Relaxed structures: KNaMg2Si4O10F2

In KNaMg2Si4O10F2, every Si atom was replaced by Ge or Sn. Each began in the structure of KNaMg2Si4O10F2, and the atoms and the lattice relaxed within its symmetry.

KNaMg2Si4O10F2 (C2/m), relaxed in r2SCAN+rVV10:
{"group": "C2/m", "cell": {"a": 5.28, "b": 9.064, "c": 10.106, "beta": 101.3}, "sites": [["F", "4i", 0.0937, 0, 0.3891], ["K", "2a", 0, 0, 0], ["Mg", "4h", 0, 0.1657, 0.5], ["Na", "2d", 0, 0.5, 0.5], ["O", "4i", 0.0511, 0.5, 0.1654], ["O", "8j", 0.1402, 0.319, 0.3826], ["O", "8j", 0.1917, 0.247, 0.8439], ["Si", "8j", 0.0807, 0.3301, 0.2231]]}

KNaMg2Si4O10F2 (C2/m), relaxed in B3LYP:
{"group": "C2/m", "cell": {"a": 5.323, "b": 9.12, "c": 10.506, "beta": 101.19}, "sites": [["F", "4i", 0.0968, 0, 0.3961], ["K", "2a", 0, 0, 0], ["Mg", "4h", 0, 0.1663, 0.5], ["Na", "2d", 0, 0.5, 0.5], ["O", "4i", 0.0564, 0.5, 0.1766], ["O", "8j", 0.1417, 0.318, 0.3845], ["O", "8j", 0.19, 0.2482, 0.8333], ["Si", "8j", 0.0829, 0.3298, 0.231]]}

KNaMg2Si4O10F2 (C2/m), relaxed in HSE06:
{"group": "C2/m", "cell": {"a": 5.298, "b": 9.084, "c": 10.412, "beta": 101.2}, "sites": [["F", "4i", 0.0951, 0, 0.3943], ["K", "2a", 0, 0, 0], ["Mg", "4h", 0, 0.1659, 0.5], ["Na", "2d", 0, 0.5, 0.5], ["O", "4i", 0.0555, 0.5, 0.1747], ["O", "8j", 0.1414, 0.3181, 0.3845], ["O", "8j", 0.1901, 0.2479, 0.8352], ["Si", "8j", 0.0829, 0.3299, 0.2299]]}

KNaMg2Ge4O10F2 (C2/m), relaxed in PBEsol:
{"group": "C2/m", "cell": {"a": 5.49, "b": 9.378, "c": 10.745, "beta": 101.53}, "sites": [["F", "4i", 0.093, 0, 0.399], ["Ge", "8j", 0.0799, 0.3293, 0.2299], ["K", "2a", 0, 0, 0], ["Mg", "4h", 0, 0.1636, 0.5], ["Na", "2d", 0, 0.5, 0.5], ["O", "4i", 0.018, 0.5, 0.8331], ["O", "8j", 0.1449, 0.3166, 0.3926], ["O", "8j", 0.1691, 0.217, 0.8445]]}

KNaMg2Ge4O10F2 (C2/m), relaxed in r2SCAN+rVV10:
{"group": "C2/m", "cell": {"a": 5.46, "b": 9.338, "c": 10.513, "beta": 101.48}, "sites": [["F", "4i", 0.0926, 0, 0.3962], ["Ge", "8j", 0.0793, 0.3296, 0.2254], ["K", "2a", 0, 0, 0], ["Mg", "4h", 0, 0.1641, 0.5], ["Na", "2d", 0, 0.5, 0.5], ["O", "4i", 0.0176, 0.5, 0.838], ["O", "8j", 0.1443, 0.3173, 0.3907], ["O", "8j", 0.1686, 0.2168, 0.8488]]}

KNaMg2Ge4O10F2 (C2/m), relaxed in B3LYP:
{"group": "C2/m", "cell": {"a": 5.535, "b": 9.452, "c": 10.906, "beta": 101.28}, "sites": [["F", "4i", 0.096, 0, 0.4026], ["Ge", "8j", 0.0828, 0.3293, 0.2325], ["K", "2a", 0, 0, 0], ["Mg", "4h", 0, 0.1645, 0.5], ["Na", "2d", 0, 0.5, 0.5], ["O", "4i", 0.0051, 0.5, 0.8278], ["O", "8j", 0.1469, 0.3162, 0.3925], ["O", "8j", 0.1681, 0.2208, 0.8391]]}

KNaMg2Ge4O10F2 (C2/m), relaxed in HSE06:
{"group": "C2/m", "cell": {"a": 5.498, "b": 9.396, "c": 10.815, "beta": 101.4}, "sites": [["F", "4i", 0.0935, 0, 0.4006], ["Ge", "8j", 0.082, 0.3293, 0.2318], ["K", "2a", 0, 0, 0], ["Mg", "4h", 0, 0.1644, 0.5], ["Na", "2d", 0, 0.5, 0.5], ["O", "4i", 0.0058, 0.5, 0.8289], ["O", "8j", 0.146, 0.3164, 0.3924], ["O", "8j", 0.1696, 0.2211, 0.8402]]}

KNaMg2Sn4O10F2 (C2/m), relaxed in PBEsol:
{"group": "C2/m", "cell": {"a": 5.813, "b": 9.855, "c": 11.274, "beta": 101.63}, "sites": [["F", "4i", 0.0869, 0, 0.4054], ["K", "2a", 0, 0, 0], ["Mg", "4h", 0, 0.163, 0.5], ["Na", "2d", 0, 0.5, 0.5], ["O", "4i", 0.0626, 0.5, 0.8375], ["O", "8j", 0.1458, 0.194, 0.8515], ["O", "8j", 0.1526, 0.3145, 0.4016], ["Sn", "8j", 0.0851, 0.3289, 0.2279]]}

KNaMg2Sn4O10F2 (C2/m), relaxed in r2SCAN+rVV10:
{"group": "C2/m", "cell": {"a": 5.788, "b": 9.819, "c": 11.053, "beta": 101.77}, "sites": [["F", "4i", 0.086, 0, 0.4032], ["K", "2a", 0, 0, 0], ["Mg", "4h", 0, 0.1637, 0.5], ["Na", "2d", 0, 0.5, 0.5], ["O", "4i", 0.0677, 0.5, 0.8422], ["O", "8j", 0.1484, 0.1931, 0.8559], ["O", "8j", 0.151, 0.3152, 0.3999], ["Sn", "8j", 0.0813, 0.3292, 0.2233]]}

KNaMg2Sn4O10F2 (C2/m), relaxed in B3LYP:
{"group": "C2/m", "cell": {"a": 5.88, "b": 9.976, "c": 11.413, "beta": 101.33}, "sites": [["F", "4i", 0.0924, 0, 0.4094], ["K", "2a", 0, 0, 0], ["Mg", "4h", 0, 0.1637, 0.5], ["Na", "2d", 0, 0.5, 0.5], ["O", "4i", 0.0532, 0.5, 0.8335], ["O", "8j", 0.1467, 0.1973, 0.8475], ["O", "8j", 0.1551, 0.3137, 0.4005], ["Sn", "8j", 0.0851, 0.3288, 0.2291]]}

KNaMg2Sn4O10F2 (C2/m), relaxed in HSE06:
{"group": "C2/m", "cell": {"a": 5.831, "b": 9.9, "c": 11.327, "beta": 101.5}, "sites": [["F", "4i", 0.0881, 0, 0.407], ["K", "2a", 0, 0, 0], ["Mg", "4h", 0, 0.1639, 0.5], ["Na", "2d", 0, 0.5, 0.5], ["O", "4i", 0.0537, 0.5, 0.8338], ["O", "8j", 0.1469, 0.1972, 0.8478], ["O", "8j", 0.1538, 0.3141, 0.4005], ["Sn", "8j", 0.0854, 0.3289, 0.2291]]}

KNaMg2Ge4O10F2 (C2/m), held on the lattice of KNaMg2Si4O10F2, relaxed in r2SCAN:
{"group": "C2/m", "cell": {"a": 5.291, "b": 9.079, "c": 10.245, "beta": 101.32}, "sites": [["F", "4i", 0.0919, 0, 0.3905], ["Ge", "8j", 0.0762, 0.33, 0.2201], ["K", "2a", 0, 0, 0], ["Mg", "4h", 0, 0.1639, 0.5], ["Na", "2d", 0, 0.5, 0.5], ["O", "4i", 0.0418, 0.5, 0.845], ["O", "8j", 0.1418, 0.3186, 0.3887], ["O", "8j", 0.1623, 0.2065, 0.8559]]}

KNaMg2Ge4O10F2 (C2/m), held on the lattice of KNaMg2Si4O10F2, relaxed in PBEsol:
{"group": "C2/m", "cell": {"a": 5.306, "b": 9.102, "c": 10.323, "beta": 101.36}, "sites": [["F", "4i", 0.0912, 0, 0.391], ["Ge", "8j", 0.077, 0.3299, 0.2212], ["K", "2a", 0, 0, 0], ["Mg", "4h", 0, 0.1634, 0.5], ["Na", "2d", 0, 0.5, 0.5], ["O", "4i", 0.044, 0.5, 0.8445], ["O", "8j", 0.1418, 0.3182, 0.3895], ["O", "8j", 0.1612, 0.2055, 0.8557]]}

KNaMg2Ge4O10F2 (C2/m), held on the lattice of KNaMg2Si4O10F2, relaxed in r2SCAN+rVV10:
{"group": "C2/m", "cell": {"a": 5.28, "b": 9.064, "c": 10.109, "beta": 101.37}, "sites": [["F", "4i", 0.0909, 0, 0.3881], ["Ge", "8j", 0.0757, 0.3302, 0.2176], ["K", "2a", 0, 0, 0], ["Mg", "4h", 0, 0.1637, 0.5], ["Na", "2d", 0, 0.5, 0.5], ["O", "4i", 0.0432, 0.5, 0.8485], ["O", "8j", 0.1413, 0.319, 0.3884], ["O", "8j", 0.1623, 0.206, 0.8589]]}

KNaMg2Ge4O10F2 (C2/m), held on the lattice of KNaMg2Si4O10F2, relaxed in B3LYP:
{"group": "C2/m", "cell": {"a": 5.323, "b": 9.12, "c": 10.508, "beta": 101.15}, "sites": [["F", "4i", 0.0945, 0, 0.3952], ["Ge", "8j", 0.0774, 0.3298, 0.224], ["K", "2a", 0, 0, 0], ["Mg", "4h", 0, 0.1646, 0.5], ["Na", "2d", 0, 0.5, 0.5], ["O", "4i", 0.041, 0.5, 0.8387], ["O", "8j", 0.1432, 0.3179, 0.3891], ["O", "8j", 0.1604, 0.2062, 0.8501]]}

KNaMg2Ge4O10F2 (C2/m), held on the lattice of KNaMg2Si4O10F2, relaxed in HSE06:
{"group": "C2/m", "cell": {"a": 5.298, "b": 9.084, "c": 10.411, "beta": 101.17}, "sites": [["F", "4i", 0.0927, 0, 0.3932], ["Ge", "8j", 0.0775, 0.3298, 0.2233], ["K", "2a", 0, 0, 0], ["Mg", "4h", 0, 0.1643, 0.5], ["Na", "2d", 0, 0.5, 0.5], ["O", "4i", 0.0396, 0.5, 0.8399], ["O", "8j", 0.1427, 0.318, 0.389], ["O", "8j", 0.161, 0.2069, 0.8513]]}
